Orthorhombic Pb2SnTi3O9 from first principles

The starting structure is that of PbTiO3 (Pm-3m), with 1/3 of the Pb replaced by Sn in one ordered arrangement.

VASP relaxed the cell in r2SCAN, with PBE PAW potentials (O, Ti_sv, Sn_d, Pb_d), a 520 eV cutoff, Gaussian smearing of 0.1 eV. That geometry also served for G0W0@r2SCAN (VASP).

Computing times, on virtual CPUs of a shared Intel Xeon server
Method | k-points | One run
r2SCAN (VASP) | 6×6×8 | 2.9 min on 16 CPUs
LAK (VASP) | 6×6×8 | 7.9 min on 4 CPUs
mTASK (VASP) | 6×6×8 | 25 min on 8 CPUs
HSE06 (VASP) | 3×3×4 | 23 min on 16 CPUs
G0W0@r2SCAN (VASP) | 3×3×4 | 48 min on 16 CPUs
evGW@r2SCAN (VASP) | 2×2×3 | 23 min on 16 CPUs
One run is the wall time to compute the 15-atom cell from scratch, at fixed geometry with those k-points, plus any analysis of its bands, orbitals and charges, which differs between methods.

A machine-learned potential finds that this structure, once disturbed, distorts and gains at least 64 meV per atom. The G0W0@r2SCAN k-mesh misses a band edge, which was reached by a step of 0.20 eV along the r2SCAN bands. Spin-orbit coupling is left out of the properties listed below, though the crystal holds Pb. Optical values are for the mean permittivity over polarisations, from direct transitions, broadened by 0.1 eV or more, and lack excitons, local fields and phonons. They have a k-mesh of their own (8×8×12), which can leave them a few per cent off. For G0W0@r2SCAN they come from the transitions of r2SCAN, all moved by the difference between the direct gaps, which can jump by a few tenths of an eV where that gap changes its k-point or its bands. The onset of absorption is not the band gap. In tests on known crystals, it was typically 23% too low in PBEsol and 8% too low in r2SCAN.

Property | r2SCAN | G0W0@r2SCAN
Band gap (eV) | 1.62 | 2.69
Formation energy (eV/atom) | −2.506 | n/a
Volume per atom (Å³) | 12.17 | n/a
Onset of strong absorption (10 per μm), in eV | 3.03 | 4.06

In r2SCAN the gap is nearly direct; the valence edge is mainly O p and Sn s; the conduction edge is mainly Ti d. evGW@r2SCAN tends to overestimate gaps. The self-consistent evGW@r2SCAN in the program VASP gives a band gap of 2.82 eV.

At 0 K, the machine-learned potential MACE-MPA-0 finds it unstable, with imaginary vibration at the zone centre (down to 183i cm⁻¹).

The crystal is orthorhombic (Cmmm). Its primitive cell in POSCAR format:
Pb2SnTi3O9
1.0
2.7814 -8.3429 0
2.7814 8.3429 0
0 0 3.933
O Ti Sn Pb
9 3 1 2
Direct
0.5 0 0.5
0.3337 0.1679 0.5
0.6656 0.3344 0
0.8321 0.6663 0.5
0.6663 0.8321 0.5
0 0 0
0.1679 0.3337 0.5
0 0.5 0.5
0.3344 0.6656 0
0.6663 0.3337 0.5
0 0 0.5
0.3337 0.6663 0.5
0.5 0.5 0
0.1664 0.8336 0
0.8336 0.1664 0